Relaxed structures: In3PAsSb

In In3PAsSb, every In atom was replaced by Al or Ga. Each began in the structure of In3PAsSb, and the atoms and the lattice relaxed within its symmetry.

In3PAsSb (Cm), relaxed in r2SCAN (our DFT code):
{"group": "Cm", "cell": {"a": 22.735, "b": 4.378, "c": 7.595, "beta": 109.4}, "sites": [["As", "2a", 0.2929, 0.5, 0.1294], ["As", "2a", 0.4603, 0.5, 0.6286], ["In", "2a", 0.163, 0, 0.4741], ["In", "2a", 0.1672, 0.5, 0.0192], ["In", "2a", 0.3371, 0, 0.0155], ["In", "2a", 0.3388, 0.5, 0.4953], ["In", "2a", 0.4941, 0, 0.4871], ["In", "2a", 0.4998, 0.5, 0.0062], ["P", "2a", 0.1225, 0, 0.1183], ["P", "2a", 0.4587, 0, 0.1244], ["Sb", "2a", 0.1234, 0.5, 0.6263], ["Sb", "2a", 0.2924, 0, 0.6258]]}

In3PAsSb (Cm), relaxed in PBEsol (our DFT code):
{"group": "Cm", "cell": {"a": 22.613, "b": 4.358, "c": 7.558, "beta": 109.36}, "sites": [["As", "2a", 0.2929, 0.5, 0.1295], ["As", "2a", 0.4605, 0.5, 0.6291], ["In", "2a", 0.1629, 0, 0.4734], ["In", "2a", 0.1671, 0.5, 0.0196], ["In", "2a", 0.3372, 0, 0.0156], ["In", "2a", 0.3389, 0.5, 0.4956], ["In", "2a", 0.494, 0, 0.4865], ["In", "2a", 0.4998, 0.5, 0.0065], ["P", "2a", 0.1224, 0, 0.1176], ["P", "2a", 0.4588, 0, 0.124], ["Sb", "2a", 0.1234, 0.5, 0.6266], ["Sb", "2a", 0.2923, 0, 0.6259]]}

In3PAsSb (Cm), relaxed in SOGGA (VASP):
{"group": "Cm", "cell": {"a": 22.532, "b": 4.343, "c": 7.532, "beta": 109.35}, "sites": [["As", "2a", 0.2929, 0.5, 0.1296], ["As", "2a", 0.4607, 0.5, 0.6294], ["In", "2a", 0.1627, 0, 0.4725], ["In", "2a", 0.1672, 0.5, 0.02], ["In", "2a", 0.3372, 0, 0.0159], ["In", "2a", 0.339, 0.5, 0.4959], ["In", "2a", 0.494, 0, 0.4861], ["In", "2a", 0.4997, 0.5, 0.0068], ["P", "2a", 0.1222, 0, 0.1169], ["P", "2a", 0.4588, 0, 0.1239], ["Sb", "2a", 0.1235, 0.5, 0.6269], ["Sb", "2a", 0.2922, 0, 0.6261]]}

In3PAsSb (Cm), relaxed in r2SCAN+SOC (our DFT code):
{"group": "Cm", "cell": {"a": 22.725, "b": 4.377, "c": 7.592, "beta": 109.38}, "sites": [["As", "2a", 0.2929, 0.5, 0.1293], ["As", "2a", 0.4603, 0.5, 0.6287], ["In", "2a", 0.163, 0, 0.4741], ["In", "2a", 0.1671, 0.5, 0.0191], ["In", "2a", 0.3371, 0, 0.0155], ["In", "2a", 0.3388, 0.5, 0.4951], ["In", "2a", 0.494, 0, 0.4871], ["In", "2a", 0.4998, 0.5, 0.0063], ["P", "2a", 0.1225, 0, 0.1183], ["P", "2a", 0.4587, 0, 0.1244], ["Sb", "2a", 0.1234, 0.5, 0.6263], ["Sb", "2a", 0.2924, 0, 0.6258]]}

In3PAsSb (Cm), relaxed in r2SCANh (our DFT code):
{"group": "Cm", "cell": {"a": 22.627, "b": 4.371, "c": 7.56, "beta": 109.37}, "sites": [["As", "2a", 0.2928, 0.5, 0.1289], ["As", "2a", 0.4604, 0.5, 0.6286], ["In", "2a", 0.1631, 0, 0.4752], ["In", "2a", 0.167, 0.5, 0.0188], ["In", "2a", 0.3367, 0, 0.0145], ["In", "2a", 0.3386, 0.5, 0.4956], ["In", "2a", 0.4943, 0, 0.4881], ["In", "2a", 0.4997, 0.5, 0.0061], ["P", "2a", 0.1225, 0, 0.1185], ["P", "2a", 0.4586, 0, 0.1246], ["Sb", "2a", 0.1236, 0.5, 0.6262], ["Sb", "2a", 0.2926, 0, 0.625]]}

In3PAsSb (Cm), relaxed in HSE06 (our DFT code):
{"group": "Cm", "cell": {"a": 22.701, "b": 4.377, "c": 7.584, "beta": 109.4}, "sites": [["As", "2a", 0.2928, 0.5, 0.1289], ["As", "2a", 0.4603, 0.5, 0.6286], ["In", "2a", 0.1632, 0, 0.475], ["In", "2a", 0.1669, 0.5, 0.0187], ["In", "2a", 0.3369, 0, 0.0147], ["In", "2a", 0.3386, 0.5, 0.4954], ["In", "2a", 0.4943, 0, 0.4875], ["In", "2a", 0.4998, 0.5, 0.0065], ["P", "2a", 0.1225, 0, 0.1188], ["P", "2a", 0.4587, 0, 0.1245], ["Sb", "2a", 0.1235, 0.5, 0.6261], ["Sb", "2a", 0.2926, 0, 0.6253]]}

In3PAsSb (Cm), relaxed in LDA (CP2K):
{"group": "Cm", "cell": {"a": 22.457, "b": 4.328, "c": 7.502, "beta": 109.38}, "sites": [["As", "2a", 0.2928, 0.5, 0.1292], ["As", "2a", 0.4605, 0.5, 0.629], ["In", "2a", 0.163, 0, 0.4744], ["In", "2a", 0.1671, 0.5, 0.019], ["In", "2a", 0.3371, 0, 0.0152], ["In", "2a", 0.3387, 0.5, 0.4957], ["In", "2a", 0.4941, 0, 0.4868], ["In", "2a", 0.4998, 0.5, 0.0066], ["P", "2a", 0.1225, 0, 0.118], ["P", "2a", 0.4588, 0, 0.1241], ["Sb", "2a", 0.1233, 0.5, 0.6263], ["Sb", "2a", 0.2923, 0, 0.6258]]}

Al3PAsSb (Cm), relaxed in r2SCAN (our DFT code):
{"group": "Cm", "cell": {"a": 21.211, "b": 4.084, "c": 7.085, "beta": 109.39}, "sites": [["Al", "2a", 0.0002, 0, 0.9935], ["Al", "2a", 0.0066, 0.5, 0.513], ["Al", "2a", 0.1608, 0, 0.5065], ["Al", "2a", 0.1624, 0.5, 0.9822], ["Al", "2a", 0.3329, 0, 0.9791], ["Al", "2a", 0.3372, 0.5, 0.5286], ["As", "2a", 0.0399, 0, 0.3714], ["As", "2a", 0.207, 0, 0.8707], ["P", "2a", 0.0411, 0.5, 0.875], ["P", "2a", 0.3778, 0.5, 0.8824], ["Sb", "2a", 0.2073, 0.5, 0.3738], ["Sb", "2a", 0.3769, 0, 0.3738]]}

Al3PAsSb (Cm), relaxed in PBEsol (our DFT code):
{"group": "Cm", "cell": {"a": 21.161, "b": 4.077, "c": 7.07, "beta": 109.37}, "sites": [["Al", "2a", 0.0002, 0, 0.9931], ["Al", "2a", 0.0067, 0.5, 0.5135], ["Al", "2a", 0.1606, 0, 0.5062], ["Al", "2a", 0.1623, 0.5, 0.9821], ["Al", "2a", 0.3329, 0, 0.9785], ["Al", "2a", 0.3374, 0.5, 0.5293], ["As", "2a", 0.0395, 0, 0.3706], ["As", "2a", 0.207, 0, 0.8709], ["P", "2a", 0.0411, 0.5, 0.8754], ["P", "2a", 0.378, 0.5, 0.8834], ["Sb", "2a", 0.2074, 0.5, 0.3738], ["Sb", "2a", 0.3768, 0, 0.3733]]}

Al3PAsSb (Cm), relaxed in SOGGA (VASP):
{"group": "Cm", "cell": {"a": 21.125, "b": 4.07, "c": 7.059, "beta": 109.36}, "sites": [["Al", "2a", 0.0003, 0, 0.9927], ["Al", "2a", 0.0069, 0.5, 0.514], ["Al", "2a", 0.1604, 0, 0.5061], ["Al", "2a", 0.1621, 0.5, 0.9814], ["Al", "2a", 0.3329, 0, 0.9776], ["Al", "2a", 0.3376, 0.5, 0.5309], ["As", "2a", 0.0392, 0, 0.3699], ["As", "2a", 0.2071, 0, 0.8709], ["P", "2a", 0.041, 0.5, 0.8755], ["P", "2a", 0.3783, 0.5, 0.8846], ["Sb", "2a", 0.2075, 0.5, 0.3736], ["Sb", "2a", 0.3767, 0, 0.3729]]}

Al3PAsSb (Cm), relaxed in r2SCANh (our DFT code):
{"group": "Cm", "cell": {"a": 21.182, "b": 4.074, "c": 7.075, "beta": 109.42}, "sites": [["Al", "2a", 0.1628, 0, 0.4716], ["Al", "2a", 0.1671, 0.5, 0.0208], ["Al", "2a", 0.3376, 0, 0.0177], ["Al", "2a", 0.3392, 0.5, 0.4935], ["Al", "2a", 0.4934, 0, 0.487], ["Al", "2a", 0.4998, 0.5, 0.0064], ["As", "2a", 0.293, 0.5, 0.1292], ["As", "2a", 0.4601, 0.5, 0.6287], ["P", "2a", 0.1222, 0, 0.1177], ["P", "2a", 0.4589, 0, 0.125], ["Sb", "2a", 0.1231, 0.5, 0.6263], ["Sb", "2a", 0.2927, 0, 0.6262]]}

Ga3PAsSb (Cm), relaxed in r2SCAN (our DFT code):
{"group": "Cm", "cell": {"a": 21.127, "b": 4.072, "c": 7.055, "beta": 109.41}, "sites": [["As", "2a", 0.0403, 0, 0.3729], ["As", "2a", 0.2067, 0, 0.8691], ["Ga", "2a", 0, 0, 0.9932], ["Ga", "2a", 0.0061, 0.5, 0.513], ["Ga", "2a", 0.1612, 0, 0.5049], ["Ga", "2a", 0.1628, 0.5, 0.9841], ["Ga", "2a", 0.3331, 0, 0.9808], ["Ga", "2a", 0.3369, 0.5, 0.527], ["P", "2a", 0.0415, 0.5, 0.8746], ["P", "2a", 0.3773, 0.5, 0.8799], ["Sb", "2a", 0.2073, 0.5, 0.3751], ["Sb", "2a", 0.3767, 0, 0.3755]]}

Ga3PAsSb (Cm), relaxed in PBEsol (our DFT code):
{"group": "Cm", "cell": {"a": 21.075, "b": 4.061, "c": 7.039, "beta": 109.39}, "sites": [["As", "2a", 0.2933, 0.5, 0.131], ["As", "2a", 0.4599, 0.5, 0.6277], ["Ga", "2a", 0.1629, 0, 0.4721], ["Ga", "2a", 0.1669, 0.5, 0.0198], ["Ga", "2a", 0.3374, 0, 0.0163], ["Ga", "2a", 0.339, 0.5, 0.4954], ["Ga", "2a", 0.4937, 0, 0.4863], ["Ga", "2a", 0.5, 0.5, 0.0071], ["P", "2a", 0.1226, 0, 0.1193], ["P", "2a", 0.4586, 0, 0.125], ["Sb", "2a", 0.1233, 0.5, 0.6249], ["Sb", "2a", 0.2925, 0, 0.6252]]}

Ga3PAsSb (Cm), relaxed in SOGGA (VASP):
{"group": "Cm", "cell": {"a": 20.99, "b": 4.045, "c": 7.013, "beta": 109.38}, "sites": [["As", "2a", 0.2932, 0.5, 0.1312], ["As", "2a", 0.4602, 0.5, 0.6282], ["Ga", "2a", 0.1628, 0, 0.4711], ["Ga", "2a", 0.1669, 0.5, 0.0202], ["Ga", "2a", 0.3374, 0, 0.0167], ["Ga", "2a", 0.3392, 0.5, 0.4957], ["Ga", "2a", 0.4936, 0, 0.4858], ["Ga", "2a", 0.5, 0.5, 0.0075], ["P", "2a", 0.1224, 0, 0.1185], ["P", "2a", 0.4586, 0, 0.1248], ["Sb", "2a", 0.1233, 0.5, 0.625], ["Sb", "2a", 0.2924, 0, 0.6254]]}

Ga3PAsSb (Cm), relaxed in r2SCAN+SOC (our DFT code):
{"group": "Cm", "cell": {"a": 21.131, "b": 4.071, "c": 7.056, "beta": 109.41}, "sites": [["As", "2a", 0.0403, 0, 0.3728], ["As", "2a", 0.2067, 0, 0.8692], ["Ga", "2a", 0, 0, 0.9931], ["Ga", "2a", 0.0062, 0.5, 0.5131], ["Ga", "2a", 0.1611, 0, 0.5051], ["Ga", "2a", 0.1627, 0.5, 0.984], ["Ga", "2a", 0.3331, 0, 0.9807], ["Ga", "2a", 0.3369, 0.5, 0.527], ["P", "2a", 0.0415, 0.5, 0.8746], ["P", "2a", 0.3773, 0.5, 0.8799], ["Sb", "2a", 0.2073, 0.5, 0.3751], ["Sb", "2a", 0.3767, 0, 0.3755]]}

Ga3PAsSb (Cm), relaxed in r2SCANh (our DFT code):
{"group": "Cm", "cell": {"a": 21.096, "b": 4.059, "c": 7.044, "beta": 109.44}, "sites": [["As", "2a", 0.0404, 0, 0.3728], ["As", "2a", 0.2067, 0, 0.8691], ["Ga", "2a", 0, 0, 0.9933], ["Ga", "2a", 0.0061, 0.5, 0.5129], ["Ga", "2a", 0.1612, 0, 0.505], ["Ga", "2a", 0.1628, 0.5, 0.9841], ["Ga", "2a", 0.3331, 0, 0.9809], ["Ga", "2a", 0.3369, 0.5, 0.5268], ["P", "2a", 0.0415, 0.5, 0.8746], ["P", "2a", 0.3772, 0.5, 0.8799], ["Sb", "2a", 0.2074, 0.5, 0.375], ["Sb", "2a", 0.3767, 0, 0.3755]]}

Ga3PAsSb (Cm), relaxed in HSE06 (our DFT code):
{"group": "Cm", "cell": {"a": 21.178, "b": 4.075, "c": 7.072, "beta": 109.44}, "sites": [["As", "2a", 0.2933, 0.5, 0.1307], ["As", "2a", 0.4597, 0.5, 0.6273], ["Ga", "2a", 0, 0, 0.0069], ["Ga", "2a", 0.1631, 0, 0.4733], ["Ga", "2a", 0.1668, 0.5, 0.0191], ["Ga", "2a", 0.3373, 0, 0.0158], ["Ga", "2a", 0.3387, 0.5, 0.4951], ["Ga", "2a", 0.4939, 0, 0.4869], ["P", "2a", 0.1227, 0, 0.1201], ["P", "2a", 0.4586, 0, 0.1253], ["Sb", "2a", 0.1233, 0.5, 0.6245], ["Sb", "2a", 0.2926, 0, 0.625]]}

Ga3PAsSb (Cm), relaxed in LDA (CP2K):
{"group": "Cm", "cell": {"a": 20.923, "b": 4.033, "c": 6.987, "beta": 109.4}, "sites": [["As", "2a", 0.2933, 0.5, 0.1306], ["As", "2a", 0.4598, 0.5, 0.6273], ["Ga", "2a", 0.0001, 0, 0.0069], ["Ga", "2a", 0.1631, 0, 0.4737], ["Ga", "2a", 0.1668, 0.5, 0.0195], ["Ga", "2a", 0.3374, 0, 0.0155], ["Ga", "2a", 0.3387, 0.5, 0.4954], ["Ga", "2a", 0.4938, 0, 0.4862], ["P", "2a", 0.1227, 0, 0.1202], ["P", "2a", 0.4586, 0, 0.1248], ["Sb", "2a", 0.1232, 0.5, 0.6249], ["Sb", "2a", 0.2925, 0, 0.6249]]}

Ga3PAsSb (Cm), held on the lattice of In3PAsSb, relaxed in r2SCAN (our DFT code):
{"group": "Cm", "cell": {"a": 22.735, "b": 4.378, "c": 7.595, "beta": 109.4}, "sites": [["As", "2a", 0.2946, 0.5, 0.1333], ["As", "2a", 0.4578, 0.5, 0.6216], ["Ga", "2a", 0.1636, 0, 0.4759], ["Ga", "2a", 0.1665, 0.5, 0.0173], ["Ga", "2a", 0.3378, 0, 0.0152], ["Ga", "2a", 0.3383, 0.5, 0.4936], ["Ga", "2a", 0.494, 0, 0.4866], ["Ga", "2a", 0.5, 0.5, 0.0083], ["P", "2a", 0.1237, 0, 0.127], ["P", "2a", 0.458, 0, 0.1285], ["Sb", "2a", 0.1226, 0.5, 0.6201], ["Sb", "2a", 0.2933, 0, 0.6227]]}

Ga3PAsSb (Cm), held on the lattice of In3PAsSb, relaxed in PBEsol (our DFT code):
{"group": "Cm", "cell": {"a": 22.614, "b": 4.358, "c": 7.558, "beta": 109.36}, "sites": [["As", "2a", 0.2944, 0.5, 0.133], ["As", "2a", 0.4581, 0.5, 0.6222], ["Ga", "2a", 0.0001, 0, 0.0087], ["Ga", "2a", 0.1635, 0, 0.4753], ["Ga", "2a", 0.1664, 0.5, 0.0177], ["Ga", "2a", 0.3379, 0, 0.0155], ["Ga", "2a", 0.3384, 0.5, 0.4936], ["Ga", "2a", 0.4938, 0, 0.4861], ["P", "2a", 0.1235, 0, 0.1264], ["P", "2a", 0.4581, 0, 0.1282], ["Sb", "2a", 0.1226, 0.5, 0.6203], ["Sb", "2a", 0.2931, 0, 0.623]]}

Ga3PAsSb (Cm), held on the lattice of In3PAsSb, relaxed in SOGGA (VASP):
{"group": "Cm", "cell": {"a": 22.532, "b": 4.342, "c": 7.532, "beta": 109.36}, "sites": [["As", "2a", 0.2943, 0.5, 0.133], ["As", "2a", 0.4582, 0.5, 0.6225], ["Ga", "2a", 0.0001, 0, 0.0087], ["Ga", "2a", 0.1635, 0, 0.4748], ["Ga", "2a", 0.1664, 0.5, 0.0181], ["Ga", "2a", 0.338, 0, 0.0158], ["Ga", "2a", 0.3384, 0.5, 0.4937], ["Ga", "2a", 0.4938, 0, 0.4858], ["P", "2a", 0.1235, 0, 0.126], ["P", "2a", 0.4582, 0, 0.128], ["Sb", "2a", 0.1226, 0.5, 0.6205], ["Sb", "2a", 0.2931, 0, 0.6232]]}

Ga3PAsSb (Cm), held on the lattice of In3PAsSb, relaxed in r2SCANh (our DFT code):
{"group": "Cm", "cell": {"a": 22.68, "b": 4.362, "c": 7.575, "beta": 109.44}, "sites": [["As", "2a", 0.2944, 0.5, 0.1331], ["As", "2a", 0.4579, 0.5, 0.6218], ["Ga", "2a", 0, 0, 0.0081], ["Ga", "2a", 0.1637, 0, 0.4761], ["Ga", "2a", 0.1665, 0.5, 0.0171], ["Ga", "2a", 0.3377, 0, 0.0149], ["Ga", "2a", 0.3382, 0.5, 0.4937], ["Ga", "2a", 0.4941, 0, 0.4869], ["P", "2a", 0.1237, 0, 0.1267], ["P", "2a", 0.458, 0, 0.1283], ["Sb", "2a", 0.1227, 0.5, 0.6203], ["Sb", "2a", 0.2932, 0, 0.6227]]}

Ga3PAsSb (Cm), held on the lattice of In3PAsSb, relaxed in HSE06 (our DFT code):
{"group": "Cm", "cell": {"a": 22.705, "b": 4.375, "c": 7.585, "beta": 109.41}, "sites": [["As", "2a", 0.2943, 0.5, 0.1328], ["As", "2a", 0.458, 0.5, 0.6222], ["Ga", "2a", 0.0001, 0, 0.0084], ["Ga", "2a", 0.1637, 0, 0.4761], ["Ga", "2a", 0.1664, 0.5, 0.0171], ["Ga", "2a", 0.3377, 0, 0.0149], ["Ga", "2a", 0.3382, 0.5, 0.4939], ["Ga", "2a", 0.4941, 0, 0.4868], ["P", "2a", 0.1236, 0, 0.1265], ["P", "2a", 0.4581, 0, 0.1282], ["Sb", "2a", 0.1227, 0.5, 0.6204], ["Sb", "2a", 0.2932, 0, 0.6228]]}

Ga3PAsSb (Cm), held on the lattice of In3PAsSb, relaxed in LDA (CP2K):
{"group": "Cm", "cell": {"a": 22.458, "b": 4.327, "c": 7.502, "beta": 109.38}, "sites": [["As", "2a", 0.2943, 0.5, 0.1328], ["As", "2a", 0.4581, 0.5, 0.6222], ["Ga", "2a", 0.0001, 0, 0.0082], ["Ga", "2a", 0.1636, 0, 0.4763], ["Ga", "2a", 0.1664, 0.5, 0.0174], ["Ga", "2a", 0.3378, 0, 0.0149], ["Ga", "2a", 0.3382, 0.5, 0.494], ["Ga", "2a", 0.494, 0, 0.4863], ["P", "2a", 0.1236, 0, 0.1266], ["P", "2a", 0.4582, 0, 0.128], ["Sb", "2a", 0.1226, 0.5, 0.6203], ["Sb", "2a", 0.2931, 0, 0.6229]]}
